Crystal record: Ta2Mo3 (Fmmm)

The starting structure is that of Mo (Im-3m), with 2/5 of the Mo replaced by Ta in one ordered arrangement.

Method
The DFT code relaxed the cell in PBE, with the DFT code's soft PAW datasets, plane waves to 420 eV, Gaussian smearing of 0.1 eV. A copy was also relaxed with the machine-learned potential MACE-MPA-0.

Computing times, on virtual CPUs of a shared Intel Xeon (Granite Rapids) server
Method | k-points | One run
PBE | 15×15×15 | 84 s on 4 CPUs
r2SCAN | 15×15×15 | 98 s on 2 CPUs
MACE-MPA-0 | n/a | under 1 s on 1 CPU
One run is the wall time to compute the 5-atom cell from scratch, at fixed geometry with those k-points, plus any analysis of its bands, orbitals and charges, which differs between methods.

The density of states is a broadened average over interpolated bands, and can be 20% or more from the value at the Fermi level itself.

Properties
Property | PBE | MACE-MPA-0
Formation energy (eV/atom) | −0.058 | −0.055
Volume per atom (Å³) | 16.70 | 16.72
Bulk modulus (GPa) | 231 | 281
Density of states at E_F (states/eV per atom) | 0.58 | n/a
Shear modulus (GPa) | 93 | 93
Highest phonon at Γ (cm⁻¹) | 245 | 237

It has no band gap in PBE, and the states at the Fermi level are mainly Mo d and Ta d.

Stability
At 0 K, PBE finds no imaginary vibration at the zone centre.

Structure
The crystal is orthorhombic (Fmmm). Its primitive cell in POSCAR format:
Ta2Mo3
1.0
1.6002 2.3114 0
-1.6002 2.3114 0
1.6002 0 11.2894
Mo Ta
3 2
Direct
0 0 0
0.4039 0.5961 0.1922
0.5961 0.4039 0.8078
0.8034 0.1966 0.3933
0.1966 0.8034 0.6067